Orthorhombic PbSn2MgTe4 from first principles

This crystal was modelled from PbSn2ZnS4 (Pmm2; itself made from PbS by substitution) by replacing S by Te, then replacing Zn by Mg.

VASP relaxed the cell in r2SCAN, with PBE PAW potentials (Mg, Sn_d, Te, Pb_d), a 450 eV cutoff, Gaussian smearing of 0.1 eV. That geometry also served for the hybrid HSE06 (VASP). A copy was also relaxed with PBEsol (VASP) and the machine-learned potential PET-OMAD-S.

Computing times, on virtual CPUs of a shared Intel Xeon server
Method | k-points | One run
r2SCAN (VASP) | 8×6×4 | 4.3 min on 6 CPUs
PBEsol (VASP) | 8×6×4 | 4.5 min on 1 CPU
mBEEF (VASP) | 8×6×4 | 7.4 min on 4 CPUs
HSE06 (VASP) | 5×3×2 | 4.4 min on 16 CPUs
PET-OMAD-S | n/a | under 1 s on 1 CPU
One run is the wall time to compute the 8-atom cell from scratch, at fixed geometry with those k-points, plus any analysis of its bands, orbitals and charges, which differs between methods.

Spin-orbit coupling is left out of the properties listed below, though the crystal holds Pb and Te.

Orthorhombic, Pmm2 (No. 25), with a = 4.463 Å, b = 6.347 Å, c = 8.960 Å
Te 1b (0, 1/2, 0.487), 1b (0, 1/2, 0.023), 1c (1/2, 0, 0.257), 1c (1/2, 0, 0.745)
Mg 1d (1/2, 1/2, 0.247)
Sn 1a (0, 0, 0.495), 1d (1/2, 1/2, 0.745)
Pb 1a (0, 0, 0.000)

Mg has 6 Te at 3.00 to 3.17 Å; Sn has 6 Te at 3.09 to 3.34 Å.

Method | Band gap (eV) | Formation energy (eV/atom) | Volume per atom (Å³) | Bulk modulus (GPa)
r2SCAN | 0.14 | −0.474 | 31.72 | n/a
HSE06 | 0.26 | n/a | n/a | n/a
PBEsol | 0.00 | −0.420 | 30.57 | n/a
PET-OMAD-S | n/a | −0.423 | 30.51 | 43

At 0 K, PET-OMAD-S finds no imaginary vibration in a supercell of 32 atoms.